Relaxed structures: Zr3N2O3

In Zr3N2O3, every Zr atom was replaced by Ti or Hf. Each began in the structure of Zr3N2O3, and the atoms and the lattice relaxed within its symmetry.

Hf3N2O3 (Cmcm), relaxed in PBEsol (VASP) (doubtful):
{"group": "Cmcm", "cell": {"a": 4.014, "b": 10.439, "c": 10.447}, "sites": [["Hf", "4c", 0, 0.1925, 0.25], ["Hf", "8f", 0, 0.1439, 0.5571], ["N", "8f", 0, 0.3011, 0.0785], ["O", "4c", 0, 0.2473, 0.75], ["O", "8f", 0, 0.0437, 0.1164]]}

Ti3N2O3 (Cmcm), held on the lattice of Zr3N2O3, relaxed in PBEsol (VASP):
{"group": "Cmcm", "cell": {"a": 4.034, "b": 10.599, "c": 10.585}, "sites": [["N", "8f", 0, 0.2999, 0.0734], ["O", "4c", 0, 0.2615, 0.75], ["O", "8f", 0, 0.0581, 0.1136], ["Ti", "4c", 0, 0.1997, 0.25], ["Ti", "8f", 0, 0.1526, 0.5318]]}
